Hf4InGeN2 (P-6m2)

This crystal was modelled from Hf4InSnN2 (P-6m2) by replacing Sn by Ge.

r2SCAN: meta-GGA DFT, gave the structure
PBEsol: plane-wave DFT, relaxed for itself
PET-OMat-S: machine-learned potential, relaxed for itself

Computing times, on virtual CPUs of a shared AMD EPYC server
Method | k-points | One run
r2SCAN | 15×15×3 | 94 s on 1 CPU
PBEsol | 15×15×3 | 56 s on 1 CPU
r2SCAN+SOC | 15×15×3 | 2 min on 2 CPUs
HSE06 | 12×12×3 | 59 s on 8 CPUs
HSEsol | 12×12×3 | 49 s on 8 CPUs
PET-OMat-S | n/a | under 1 s on 1 CPU
One run is the wall time to compute the 8-atom cell from scratch, at fixed geometry with those k-points, plus any analysis of its bands, orbitals and charges, which differs between methods.

The resistivity is only the part that phonons cause in a perfect, ordered crystal, by the Boltzmann equation with harmonic phonons and no thermal expansion. In tests, half of 74 compounds measured 1.1 to 2 times r2SCAN's value, or 1.2 to 2.1 times PBEsol's, in part from their defects. A quarter measured more, carbides often several times as much, and a few about a third less than was computed. Spin-orbit coupling is left out, and can matter with Hf: in tests with Ta, W, Re, Ir and Pt, leaving it out put the resistivity 4 to 36% low. The mean over directions is the inverse of the mean conductivity, and is near a polycrystal's value.

Method | Formation energy (eV/atom) | Volume per atom (Å³) | Resistivity from phonons at 300 K (mean over directions), in μΩ cm | Bulk modulus (GPa)
r2SCAN | −1.158 | 15.96 | 32.8 | n/a
PBEsol | −1.183 | 15.66 | 27.0 | 167
PET-OMat-S | −1.103 | 16.17 | n/a | 152

It has no band gap in r2SCAN, and the states at the Fermi level are mainly Hf d. It has none in HSE06 or HSEsol either.

At 0 K, r2SCAN finds no imaginary vibration in a supercell of 400 atoms.

data_Hf4InGeN2
_symmetry_space_group_name_H-M 'P-6m2'
_symmetry_Int_Tables_number 187
_cell_length_a 3.235
_cell_length_b 3.235
_cell_length_c 14.082
_cell_angle_alpha 90
_cell_angle_beta 90
_cell_angle_gamma 120
loop_
_atom_site_label
_atom_site_fract_x
_atom_site_fract_y
_atom_site_fract_z
N1 0.3333 0.6667 0.2618
In1 0.6667 0.3333 0
Ge1 0 0 0.5
Hf1 0.6667 0.3333 0.351
Hf2 0 0 0.1738